Crystal record: TiMo2Se6 (P3m1)

The starting structure is that of MoSe2 (R3m), with 1/3 of the Mo replaced by Ti in one ordered arrangement.

How was it computed?
r2SCAN+D3(BJ): meta-GGA DFT (VASP), gave the structure
HSE06+D3(BJ): hybrid DFT (VASP), at the r2SCAN+D3(BJ) geometry
rev-vdW-DF2: plane-wave DFT (VASP), relaxed for itself

Computing times, on virtual CPUs of a shared Intel Xeon server
Method | k-points | One run
r2SCAN+D3(BJ) (VASP) | 11×11×2 | not given
r2SCAN+D3(BJ) (GPAW) | 11×11×2 | 2.9 min on 6 CPUs
rev-vdW-DF2 (VASP) | 11×11×2 | not given
v2-sregTM (VASP) | 11×11×2 | not given
HSE06+D3(BJ) (VASP) | 10×10×2 | not given
One run is the wall time to compute the 9-atom cell from scratch, at fixed geometry with those k-points, plus any analysis of its bands, orbitals and charges, which differs between methods. HSE06+D3(BJ) (VASP) takes its exact exchange from every second k-point along each axis.

HSE06+D3(BJ) tends to make a metal's bands too wide and its moments too large, so a GGA is often nearer to measurement. The density of states is a broadened average over interpolated bands, and can be 20% or more from the value at the Fermi level itself.

Where are the atoms?
The crystal is trigonal (P3m1). Its primitive cell in extended XYZ format, in Å:
9
Lattice="2.9096 1.6799 0 -2.9096 1.6799 0 0 0 19.1892" pbc="T T T"
Ti -0.97 1.68 6.415
Se 0 0 8.04
Se 0 0 4.782
Se 0.97 1.68 14.428
Se 0.97 1.68 11.156
Se -0.97 1.68 1.627
Se -0.97 1.68 17.544
Mo 0 0 12.794
Mo 0.97 1.68 19.179

What does the calculation predict?
Formation energy (eV/atom): r2SCAN+D3(BJ) gives −0.877, rev-vdW-DF2 gives −0.786
Volume per atom (Å³): r2SCAN+D3(BJ) gives 20.84, rev-vdW-DF2 gives 20.74
Density of states at E_F (states/eV per atom): r2SCAN+D3(BJ) gives 0.16, HSE06+D3(BJ) gives 0.08, rev-vdW-DF2 gives 0.19

It has no band gap in r2SCAN+D3(BJ), and the states at the Fermi level are mainly Ti d. It has none in HSE06+D3(BJ) either. The tight-binding model GFN1-xTB disagrees on the density of states at E_F, giving 0.52 states/eV per atom.